Computed properties of Ta4N4Se3S (I4mm)

This crystal was modelled from TaNS (P4/nmm) by replacing 75% of the S by Se in an ordered pattern.

How was it computed?
PBEsol: plane-wave DFT, gave the structure
PET-OMat-S: machine-learned potential, relaxed for itself

Computing times, on virtual CPUs of a shared Intel Xeon (Granite Rapids) server
Method | k-points | One run
PBEsol | 7×7×7 | 3.8 min on 1 CPU
PET-OMat-S | n/a | under 1 s on 1 CPU
One run is the wall time to compute the 12-atom cell from scratch, at fixed geometry with those k-points, plus any analysis of its bands, orbitals and charges, which differs between methods.

The density of states is a broadened average over interpolated bands, and can be 20% or more from the value at the Fermi level itself. The formation energy's elemental references include the S8 molecule.

Where are the atoms?
The crystal is tetragonal (I4mm). Its primitive cell in extended XYZ format, in Å:
12
Lattice="-3.5909 3.5909 0 -3.5909 -3.5909 0 3.5909 0 6.2276" pbc="T T T"
N -5.383 1.795 0.005
N -1.799 1.795 0.005
N -3.591 3.587 0.005
N -3.591 0.004 0.005
Se 1.795 0 3.849
Se -1.795 0 3.849
Se -3.591 1.795 2.376
S -3.591 -1.795 2.359
Ta -5.386 0 1.1
Ta -1.795 0 1.1
Ta 0 1.795 5.111
Ta 0 -1.795 5.148

What does the calculation predict?
Property | PBEsol | PET-OMat-S
Formation energy (eV/atom) | −0.869 | −0.775
Volume per atom (Å³) | 13.38 | 13.85
Bulk modulus (GPa) | 204 | 176
Density of states within 0.4 eV of E_F (states/eV per atom) | 0.10 | n/a
Shear modulus (GPa) | 65 | 73
Debye temperature from elasticity (K) | 345 | 367

It has no band gap in PBEsol, and the states at the Fermi level are mainly Ta d and Se p.

What is known of its stability?
At 0 K, PBEsol finds no imaginary vibration at the zone centre. Its PBEsol energy of mixing from TaNS and TaNSe in the P4/nmm structure is +8 meV/atom.